Computed properties of YHfTiRh3 (I4/mmm)

This crystal was derived from YHf2Rh3 (P4/mmm) by replacing 50% of the Hf by Ti in an ordered pattern.

Method
r2SCAN: meta-GGA DFT (VASP), gave the structure
PBEsol: plane-wave DFT (VASP), relaxed for itself
SevenNet-0: machine-learned potential, relaxed for itself

Computing times, on virtual CPUs of a shared AMD EPYC server
Method | k-points | One run
r2SCAN (VASP) | 7×7×7 | not given
r2SCAN (GPAW) | 7×7×7 | 31 min on 8 CPUs
PBEsol (VASP) | 7×7×7 | not given
SCAN+rVV10 (VASP) | 7×7×7 | not given
SevenNet-0 | n/a | under 1 s on 1 CPU
One run is the wall time to compute the 12-atom cell from scratch, at fixed geometry with those k-points, plus any analysis of its bands, orbitals and charges, which differs between methods.

The density of states is a broadened average over interpolated bands, and can be 20% or more from the value at the Fermi level itself.

Structure
{"space_group": "I4/mmm (No. 139)", "abc_angstrom": [4.475, 4.475, 20.859], "angles": [90, 90, 90], "sites": [["Y", "2a", 0, 0, 0], ["Y", "2b", 0, 0, 0.5], ["Rh", "4d", 0, 0.5, 0.25], ["Rh", "8g", 0, 0.5, 0.1024], ["Ti", "4e", 0, 0, 0.169], ["Hf", "4e", 0, 0, 0.3275]]}

Properties
Method | Formation energy (eV/atom) | Volume per atom (Å³) | Density of states within 0.4 eV of E_F (states/eV per atom)
r2SCAN | −0.880 | 17.40 | 0.71
PBEsol | −0.799 | 16.94 | 0.81
SevenNet-0 | −0.869 | 17.77 | n/a

It has no band gap in r2SCAN, and the states at the Fermi level are mainly Rh d and Ti d.

Stability
At 0 K, SevenNet-0 finds a vibration that is very soft or unstable. Its r2SCAN energy of mixing from YHf2Rh3 and YTi2Rh3 in the P4/mmm structure is +11 meV/atom.